Relaxed structures: NbW2MoS8

Biaxial strain was applied to NbW2MoS8 in the (010) plane. Positive strain is tensile. Indices refer to the conventional cell of the ordered crystal (Pmm2). On the hexagonal axes of the simpler crystal in which Nb and Mo aren't told apart, (010) is of the type {0001}. The atoms and the rest of the lattice relaxed, so that the only stress is the imposed one.

NbW2MoS8 (Pmm2), relaxed in LDA (SIESTA):
{"group": "Pmm2", "cell": {"a": 3.171, "b": 11.795, "c": 5.495}, "sites": [["Mo", "1b", 0, 0.5, 0.6649], ["Nb", "1d", 0.5, 0.5, 0.1697], ["S", "2g", 0, 0.1316, 0.6663], ["S", "2g", 0, 0.3659, 0.3379], ["S", "2h", 0.5, 0.1316, 0.1664], ["S", "2h", 0.5, 0.3683, 0.829], ["W", "1a", 0, 0, 0.3331], ["W", "1c", 0.5, 0, 0.833]]}

NbW2MoS8 (Pmm2), +1% biaxial strain in the (010) plane, relaxed in r2SCAN+D3(BJ) (VASP):
{"group": "Pmm2", "cell": {"a": 3.245, "b": 12.162, "c": 5.623}, "sites": [["Mo", "1b", 0, 0.5, 0.664], ["Nb", "1d", 0.5, 0.5, 0.1706], ["S", "2g", 0, 0.126, 0.6665], ["S", "2g", 0, 0.3717, 0.3377], ["S", "2h", 0.5, 0.126, 0.1666], ["S", "2h", 0.5, 0.3743, 0.8286], ["W", "1a", 0, 0, 0.3333], ["W", "1c", 0.5, 0, 0.8332]]}

NbW2MoS8 (Pmm2), +1% biaxial strain in the (010) plane, relaxed in PBE+D3(BJ) (VASP):
{"group": "Pmm2", "cell": {"a": 3.223, "b": 11.919, "c": 5.585}, "sites": [["Mo", "1b", 0, 0.5, 0.6645], ["Nb", "1d", 0.5, 0.5, 0.1697], ["S", "2g", 0, 0.1298, 0.6666], ["S", "2g", 0, 0.3681, 0.3378], ["S", "2h", 0.5, 0.1298, 0.1667], ["S", "2h", 0.5, 0.3705, 0.8285], ["W", "1a", 0, 0, 0.3333], ["W", "1c", 0.5, 0, 0.8333]]}

NbW2MoS8 (Pmm2), +1% biaxial strain in the (010) plane, relaxed in LDA (SIESTA):
{"group": "Pmm2", "cell": {"a": 3.203, "b": 11.763, "c": 5.55}, "sites": [["Mo", "1b", 0, 0.5, 0.6646], ["Nb", "1d", 0.5, 0.5, 0.1696], ["S", "2g", 0, 0.1311, 0.6665], ["S", "2g", 0, 0.3666, 0.3379], ["S", "2h", 0.5, 0.131, 0.1667], ["S", "2h", 0.5, 0.369, 0.8286], ["W", "1a", 0, 0, 0.3333], ["W", "1c", 0.5, 0, 0.8333]]}

NbW2MoS8 (Pmm2), +2% biaxial strain in the (010) plane, relaxed in r2SCAN+D3(BJ) (VASP):
{"group": "Pmm2", "cell": {"a": 3.277, "b": 12.126, "c": 5.679}, "sites": [["Mo", "1b", 0, 0.5, 0.6641], ["Nb", "1d", 0.5, 0.5, 0.1706], ["S", "2g", 0, 0.1256, 0.6665], ["S", "2g", 0, 0.3723, 0.338], ["S", "2h", 0.5, 0.1255, 0.1665], ["S", "2h", 0.5, 0.3748, 0.8285], ["W", "1a", 0, 0, 0.3332], ["W", "1c", 0.5, 0, 0.8331]]}

NbW2MoS8 (Pmm2), +2% biaxial strain in the (010) plane, relaxed in PBE+D3(BJ) (VASP):
{"group": "Pmm2", "cell": {"a": 3.255, "b": 11.892, "c": 5.641}, "sites": [["Mo", "1b", 0, 0.5, 0.6646], ["Nb", "1d", 0.5, 0.5, 0.1699], ["S", "2g", 0, 0.1292, 0.6665], ["S", "2g", 0, 0.3688, 0.3381], ["S", "2h", 0.5, 0.1292, 0.1665], ["S", "2h", 0.5, 0.3713, 0.8285], ["W", "1a", 0, 0, 0.3332], ["W", "1c", 0.5, 0, 0.8331]]}

NbW2MoS8 (Pmm2), +2% biaxial strain in the (010) plane, relaxed in LDA (SIESTA):
{"group": "Pmm2", "cell": {"a": 3.235, "b": 11.731, "c": 5.605}, "sites": [["Mo", "1b", 0, 0.5, 0.6649], ["Nb", "1d", 0.5, 0.5, 0.1701], ["S", "2g", 0, 0.1305, 0.6661], ["S", "2g", 0, 0.3674, 0.3385], ["S", "2h", 0.5, 0.1304, 0.1662], ["S", "2h", 0.5, 0.3697, 0.8288], ["W", "1a", 0, 0, 0.3329], ["W", "1c", 0.5, 0, 0.8328]]}

NbW2MoS8 (Pmm2), +3% biaxial strain in the (010) plane, relaxed in r2SCAN+D3(BJ) (VASP):
{"group": "Pmm2", "cell": {"a": 3.309, "b": 12.093, "c": 5.735}, "sites": [["Mo", "1b", 0, 0.5, 0.6641], ["Nb", "1d", 0.5, 0.5, 0.1706], ["S", "2g", 0, 0.1251, 0.6665], ["S", "2g", 0, 0.3729, 0.3382], ["S", "2h", 0.5, 0.1251, 0.1664], ["S", "2h", 0.5, 0.3753, 0.8284], ["W", "1a", 0, 0, 0.3331], ["W", "1c", 0.5, 0, 0.8331]]}

NbW2MoS8 (Pmm2), +3% biaxial strain in the (010) plane, relaxed in PBE+D3(BJ) (VASP):
{"group": "Pmm2", "cell": {"a": 3.287, "b": 11.865, "c": 5.696}, "sites": [["Mo", "1b", 0, 0.5, 0.6645], ["Nb", "1d", 0.5, 0.5, 0.17], ["S", "2g", 0, 0.1287, 0.6664], ["S", "2g", 0, 0.3696, 0.3384], ["S", "2h", 0.5, 0.1286, 0.1664], ["S", "2h", 0.5, 0.3719, 0.8284], ["W", "1a", 0, 0, 0.3331], ["W", "1c", 0.5, 0, 0.8331]]}

NbW2MoS8 (Pmm2), +3% biaxial strain in the (010) plane, relaxed in LDA (SIESTA):
{"group": "Pmm2", "cell": {"a": 3.267, "b": 11.696, "c": 5.66}, "sites": [["Mo", "1b", 0, 0.5, 0.6649], ["Nb", "1d", 0.5, 0.5, 0.1701], ["S", "2g", 0, 0.13, 0.6661], ["S", "2g", 0, 0.368, 0.3387], ["S", "2h", 0.5, 0.1299, 0.1662], ["S", "2h", 0.5, 0.3704, 0.8286], ["W", "1a", 0, 0, 0.3329], ["W", "1c", 0.5, 0, 0.8328]]}

NbW2MoS8 (Pmm2), +3% biaxial strain in the (010) plane, other dimensions held, relaxed in r2SCAN+D3(BJ) (VASP):
{"group": "Pmm2", "cell": {"a": 3.309, "b": 12.202, "c": 5.735}, "sites": [["Mo", "1b", 0, 0.5, 0.6641], ["Nb", "1d", 0.5, 0.5, 0.1706], ["S", "2g", 0, 0.1241, 0.6665], ["S", "2g", 0, 0.3739, 0.3382], ["S", "2h", 0.5, 0.124, 0.1665], ["S", "2h", 0.5, 0.3763, 0.8284], ["W", "1a", 0, 0, 0.3332], ["W", "1c", 0.5, 0, 0.8331]]}

NbW2MoS8 (Pmm2), +3% biaxial strain in the (010) plane, other dimensions held, relaxed in PBE+D3(BJ) (VASP):
{"group": "Pmm2", "cell": {"a": 3.287, "b": 11.947, "c": 5.696}, "sites": [["Mo", "1b", 0, 0.5, 0.6646], ["Nb", "1d", 0.5, 0.5, 0.1701], ["S", "2g", 0, 0.1279, 0.6664], ["S", "2g", 0, 0.3703, 0.3384], ["S", "2h", 0.5, 0.1278, 0.1664], ["S", "2h", 0.5, 0.3727, 0.8285], ["W", "1a", 0, 0, 0.3331], ["W", "1c", 0.5, 0, 0.833]]}

NbW2MoS8 (Pmm2), +3% biaxial strain in the (010) plane, other dimensions held, relaxed in LDA (SIESTA):
{"group": "Pmm2", "cell": {"a": 3.267, "b": 11.789, "c": 5.66}, "sites": [["Mo", "1b", 0, 0.5, 0.6642], ["Nb", "1d", 0.5, 0.5, 0.1696], ["S", "2g", 0, 0.1291, 0.6667], ["S", "2g", 0, 0.3689, 0.3381], ["S", "2h", 0.5, 0.129, 0.1668], ["S", "2h", 0.5, 0.3713, 0.828], ["W", "1a", 0, 0, 0.3335], ["W", "1c", 0.5, 0, 0.8334]]}
